Relaxed structures: BaSr4N2S2

In BaSr4N2S2, every S atom was replaced by O, Se or Te. Each began in the structure of BaSr4N2S2, and the atoms and the lattice relaxed within its symmetry.

BaSr4N2S2 (C2/m), relaxed in MS-B86bl (VASP):
{"group": "C2/m", "cell": {"a": 14.104, "b": 5.06, "c": 8.325, "beta": 125.25}, "sites": [["Ba", "2a", 0, 0, 0], ["N", "4i", 0.1183, 0, 0.4312], ["S", "4i", 0.1214, 0.5, 0.9579], ["Sr", "4i", 0.1229, 0, 0.7365], ["Sr", "4i", 0.1466, 0.5, 0.3812]]}

BaSr4N2S2 (C2/m), relaxed in r2SCAN+D3(BJ) (our DFT code):
{"group": "C2/m", "cell": {"a": 13.866, "b": 5.023, "c": 8.125, "beta": 125.1}, "sites": [["Ba", "2a", 0, 0, 0], ["N", "4i", 0.119, 0, 0.4304], ["S", "4i", 0.1219, 0.5, 0.9552], ["Sr", "4i", 0.1223, 0, 0.7376], ["Sr", "4i", 0.1474, 0.5, 0.3815]]}

BaSr4N2S2 (C2/m), relaxed in PBEsol0 (our DFT code):
{"group": "C2/m", "cell": {"a": 13.758, "b": 4.98, "c": 8.095, "beta": 125.16}, "sites": [["Ba", "2a", 0, 0, 0], ["N", "4i", 0.1181, 0, 0.4296], ["S", "4i", 0.1218, 0.5, 0.9567], ["Sr", "4i", 0.1216, 0, 0.7367], ["Sr", "4i", 0.1475, 0.5, 0.3815]]}

BaSr4N2S2 (C2/m), relaxed in PBEsol+D3 (SIESTA):
{"group": "C2/m", "cell": {"a": 13.637, "b": 5.016, "c": 8.009, "beta": 125.03}, "sites": [["Ba", "2a", 0, 0, 0], ["N", "4i", 0.1186, 0, 0.4293], ["S", "4i", 0.1211, 0.5, 0.9524], ["Sr", "4i", 0.1226, 0, 0.739], ["Sr", "4i", 0.1468, 0.5, 0.3873]]}

BaSr4N2O2 (C2/m), unstable to distortion according to a learned potential, relaxed in PBEsol (our DFT code) (doubtful: two programs disagree under PBEsol):
{"group": "C2/m", "cell": {"a": 12.924, "b": 4.558, "c": 8.212, "beta": 128.16}, "sites": [["Ba", "2a", 0, 0, 0], ["N", "4i", 0.1148, 0, 0.4422], ["O", "4i", 0.1161, 0.5, 0.9766], ["Sr", "4i", 0.1274, 0.5, 0.3485], ["Sr", "4i", 0.1405, 0, 0.7631]]}

BaSr4N2O2 (C2/m), unstable to distortion according to a learned potential, relaxed in r2SCAN+D3(BJ) (our DFT code):
{"group": "C2/m", "cell": {"a": 12.985, "b": 4.583, "c": 8.204, "beta": 127.92}, "sites": [["Ba", "2a", 0, 0, 0], ["N", "4i", 0.1152, 0, 0.442], ["O", "4i", 0.1171, 0.5, 0.9762], ["Sr", "4i", 0.1287, 0.5, 0.3484], ["Sr", "4i", 0.1397, 0, 0.7637]]}

BaSr4N2O2 (C2/m), unstable to distortion according to a learned potential, relaxed in HSE06 (our DFT code):
{"group": "C2/m", "cell": {"a": 13.007, "b": 4.619, "c": 8.288, "beta": 128.32}, "sites": [["Ba", "2a", 0, 0, 0], ["N", "4i", 0.1142, 0, 0.4396], ["O", "4i", 0.1174, 0.5, 0.9792], ["Sr", "4i", 0.1278, 0.5, 0.3499], ["Sr", "4i", 0.1402, 0, 0.7605]]}

BaSr4N2O2 (C2/m), unstable to distortion according to a learned potential, relaxed in PBEsol0 (our DFT code):
{"group": "C2/m", "cell": {"a": 12.883, "b": 4.562, "c": 8.139, "beta": 127.98}, "sites": [["Ba", "2a", 0, 0, 0], ["N", "4i", 0.1142, 0, 0.4392], ["O", "4i", 0.1174, 0.5, 0.9799], ["Sr", "4i", 0.1286, 0.5, 0.3468], ["Sr", "4i", 0.1395, 0, 0.762]]}

BaSr4N2Se2 (C2/m), relaxed in PBEsol (our DFT code) (doubtful: two programs disagree under PBEsol):
{"group": "C2/m", "cell": {"a": 13.972, "b": 5.176, "c": 8.006, "beta": 124.64}, "sites": [["Ba", "2a", 0, 0, 0], ["N", "4i", 0.1223, 0, 0.4288], ["Se", "4i", 0.1209, 0.5, 0.9461], ["Sr", "4i", 0.1216, 0, 0.7321], ["Sr", "4i", 0.1516, 0.5, 0.3962]]}

BaSr4N2Se2 (C2/m), relaxed in r2SCAN+D3(BJ) (our DFT code):
{"group": "C2/m", "cell": {"a": 14.081, "b": 5.222, "c": 8.005, "beta": 124.53}, "sites": [["Ba", "2a", 0, 0, 0], ["N", "4i", 0.1238, 0, 0.4294], ["Se", "4i", 0.121, 0.5, 0.9433], ["Sr", "4i", 0.1221, 0, 0.7319], ["Sr", "4i", 0.1522, 0.5, 0.3965]]}

BaSr4N2Se2 (C2/m), relaxed in HSE06 (our DFT code):
{"group": "C2/m", "cell": {"a": 14.147, "b": 5.197, "c": 8.135, "beta": 124.67}, "sites": [["Ba", "2a", 0, 0, 0], ["N", "4i", 0.1227, 0, 0.4302], ["Se", "4i", 0.1214, 0.5, 0.947], ["Sr", "4i", 0.1214, 0, 0.7296], ["Sr", "4i", 0.1521, 0.5, 0.3945]]}

BaSr4N2Se2 (C2/m), relaxed in PBEsol0 (our DFT code):
{"group": "C2/m", "cell": {"a": 13.951, "b": 5.159, "c": 8.03, "beta": 124.62}, "sites": [["Ba", "2a", 0, 0, 0], ["N", "4i", 0.1217, 0, 0.4286], ["Se", "4i", 0.1216, 0.5, 0.9471], ["Sr", "4i", 0.1203, 0, 0.7301], ["Sr", "4i", 0.1519, 0.5, 0.3947]]}

BaSr4N2Te2 (C2/m), relaxed in PBEsol (our DFT code):
{"group": "C2/m", "cell": {"a": 14.191, "b": 5.42, "c": 7.618, "beta": 111.34}, "sites": [["Ba", "2a", 0, 0, 0], ["N", "4i", 0.1554, 0, 0.8785], ["Sr", "4i", 0.1502, 0, 0.572], ["Sr", "4i", 0.1671, 0.5, 0.9179], ["Te", "4i", 0.1025, 0.5, 0.3175]]}

BaSr4N2Te2 (C2/m), relaxed in MS-B86bl (VASP):
{"group": "C2/m", "cell": {"a": 14.61, "b": 5.475, "c": 7.863, "beta": 109.86}, "sites": [["Ba", "2a", 0, 0, 0], ["N", "4i", 0.1565, 0, 0.8823], ["Sr", "4i", 0.1524, 0, 0.5816], ["Sr", "4i", 0.1694, 0.5, 0.9295], ["Te", "4i", 0.1025, 0.5, 0.3205]]}

BaSr4N2Te2 (C2/m), relaxed in r2SCAN+D3(BJ) (our DFT code):
{"group": "C2/m", "cell": {"a": 14.32, "b": 5.462, "c": 7.657, "beta": 111.59}, "sites": [["Ba", "2a", 0, 0, 0], ["N", "4i", 0.1553, 0, 0.8787], ["Sr", "4i", 0.1501, 0, 0.5725], ["Sr", "4i", 0.1669, 0.5, 0.9181], ["Te", "4i", 0.1032, 0.5, 0.3204]]}

BaSr4N2Te2 (C2/m), relaxed in HSE06 (our DFT code):
{"group": "C2/m", "cell": {"a": 14.458, "b": 5.396, "c": 7.8, "beta": 109.92}, "sites": [["Ba", "2a", 0, 0, 0], ["N", "4i", 0.1567, 0, 0.882], ["Sr", "4i", 0.1523, 0, 0.5823], ["Sr", "4i", 0.1693, 0.5, 0.9295], ["Te", "4i", 0.1025, 0.5, 0.3202]]}

BaSr4N2Te2 (C2/m), relaxed in PBEsol0 (our DFT code):
{"group": "C2/m", "cell": {"a": 14.251, "b": 5.366, "c": 7.689, "beta": 110.57}, "sites": [["Ba", "2a", 0, 0, 0], ["N", "4i", 0.1561, 0, 0.8804], ["Sr", "4i", 0.1513, 0, 0.5782], ["Sr", "4i", 0.1681, 0.5, 0.9245], ["Te", "4i", 0.1023, 0.5, 0.3188]]}

BaSr4N2Te2 (C2/m), relaxed in PBEsol+D3 (SIESTA) (doubtful: it relaxed to a cell whose proportions differ from the given one's by over 8%):
{"group": "C2/m", "cell": {"a": 13.99, "b": 5.544, "c": 7.513, "beta": 117.22}, "sites": [["Ba", "2a", 0, 0, 0], ["N", "4i", 0.1446, 0, 0.8584], ["Sr", "4i", 0.136, 0, 0.5432], ["Sr", "4i", 0.1642, 0.5, 0.8961], ["Te", "4i", 0.1108, 0.5, 0.316]]}

BaSr4N2Se2 (C2/m), held on the lattice of BaSr4N2S2, relaxed in r2SCAN (our DFT code) (doubtful: two programs disagree under PBEsol):
{"group": "C2/m", "cell": {"a": 13.945, "b": 5.034, "c": 8.202, "beta": 125.17}, "sites": [["Ba", "2a", 0, 0, 0], ["N", "4i", 0.1192, 0, 0.43], ["Se", "4i", 0.1237, 0.5, 0.953], ["Sr", "4i", 0.1179, 0, 0.7288], ["Sr", "4i", 0.1504, 0.5, 0.3894]]}

BaSr4N2Se2 (C2/m), held on the lattice of BaSr4N2S2, relaxed in PBEsol (our DFT code) (doubtful: two programs disagree under PBEsol):
{"group": "C2/m", "cell": {"a": 13.771, "b": 4.984, "c": 8.106, "beta": 125.21}, "sites": [["Ba", "2a", 0, 0, 0], ["N", "4i", 0.1182, 0, 0.4287], ["Se", "4i", 0.1235, 0.5, 0.9535], ["Sr", "4i", 0.118, 0, 0.7297], ["Sr", "4i", 0.15, 0.5, 0.3909]]}

BaSr4N2Se2 (C2/m), held on the lattice of BaSr4N2S2, relaxed in r2SCAN+D3(BJ) (our DFT code):
{"group": "C2/m", "cell": {"a": 13.865, "b": 5.023, "c": 8.125, "beta": 125.1}, "sites": [["Ba", "2a", 0, 0, 0], ["N", "4i", 0.1193, 0, 0.4293], ["Se", "4i", 0.1238, 0.5, 0.9521], ["Sr", "4i", 0.118, 0, 0.7292], ["Sr", "4i", 0.1505, 0.5, 0.3903]]}

BaSr4N2Se2 (C2/m), held on the lattice of BaSr4N2S2, relaxed in HSE06 (our DFT code):
{"group": "C2/m", "cell": {"a": 13.913, "b": 5.016, "c": 8.21, "beta": 125.2}, "sites": [["Ba", "2a", 0, 0, 0], ["N", "4i", 0.1188, 0, 0.4299], ["Se", "4i", 0.1237, 0.5, 0.9535], ["Sr", "4i", 0.1177, 0, 0.7279], ["Sr", "4i", 0.1504, 0.5, 0.3904]]}

BaSr4N2Se2 (C2/m), held on the lattice of BaSr4N2S2, relaxed in PBEsol0 (our DFT code):
{"group": "C2/m", "cell": {"a": 13.758, "b": 4.981, "c": 8.094, "beta": 125.16}, "sites": [["Ba", "2a", 0, 0, 0], ["N", "4i", 0.1185, 0, 0.4285], ["Se", "4i", 0.1239, 0.5, 0.9533], ["Sr", "4i", 0.1173, 0, 0.7284], ["Sr", "4i", 0.1506, 0.5, 0.3904]]}
